TaNbRh2Pt2Zn2 (C222)

This crystal was derived from NbRhPtZn (I-4m2) by replacing 50% of the Nb by V in an ordered pattern, then replacing V by Ta.

Method
We optimised the atoms and lattice with plane-wave r2SCAN in our DFT code, keeping the symmetry. For comparison we relaxed it with the hybrid HSE06 (our DFT code), PBEsol (our DFT code) and the machine-learned potential SevenNet-l3i5.

Computing times, on virtual CPUs of a shared AMD EPYC server
Method | k-points | One run
r2SCAN (our DFT code) | 8×8×6 | 1.7 min on 1 CPU
PBEsol (our DFT code) | 8×8×6 | 61 s on 1 CPU
r2SCAN (our DFT code, second run) | 8×8×6 | 65 s on 1 CPU
OFR2 (VASP) | 8×8×6 | not given
HSE06 (our DFT code) | 7×7×5 | 81 s on 4 CPUs
SevenNet-l3i5 | n/a | under 1 s on 1 CPU
One run is the wall time to compute the 8-atom cell from scratch, at fixed geometry with those k-points, plus any analysis of its bands, orbitals and charges, which differs between methods.

HSE06 tends to make a metal's bands too wide and its moments too large, so a GGA is often nearer to measurement. The density of states is a broadened average over interpolated bands, and can be 20% or more from the value at the Fermi level itself.

Properties
Formation energy (eV/atom): r2SCAN gives −0.652, HSE06 gives −0.764, PBEsol gives −0.597, SevenNet-l3i5 gives −0.553
Volume per atom (Å³): r2SCAN gives 14.87, HSE06 gives 14.81, PBEsol gives 14.63, SevenNet-l3i5 gives 15.38
Bulk modulus (GPa): HSE06 gives 237, PBEsol gives 241, SevenNet-l3i5 gives 202
Density of states at E_F (states/eV per atom): r2SCAN gives 0.32, HSE06 gives 0.16, PBEsol gives 0.37
Shear modulus (GPa): HSE06 gives 95, PBEsol gives 82, SevenNet-l3i5 gives 51
Debye temperature from elasticity (K): HSE06 gives 353, PBEsol gives 329, SevenNet-l3i5 gives 263
Highest phonon at Γ (cm⁻¹): r2SCAN gives 244, HSE06 gives 252, PBEsol gives 245, SevenNet-l3i5 gives 205

It has no band gap in r2SCAN. It has none in HSE06 either.

Stability
At 0 K, r2SCAN finds no imaginary vibration at the zone centre.

Structure
The crystal is orthorhombic (C222). Its primitive cell in POSCAR format:
TaNbRh2Pt2Zn2
1.0
1.9918 1.9918 -3.7482
1.9918 1.9918 3.7482
3.9826 -3.9826 0
Zn Ta Nb Rh Pt
2 1 1 2 2
Direct
0.5 0.5 0
0 0 0.5
0 0 0
0.5 0.5 0.5
0 0.5 0.2504
0.5 0 0.7496
0 0.5 0.7509
0.5 0 0.2491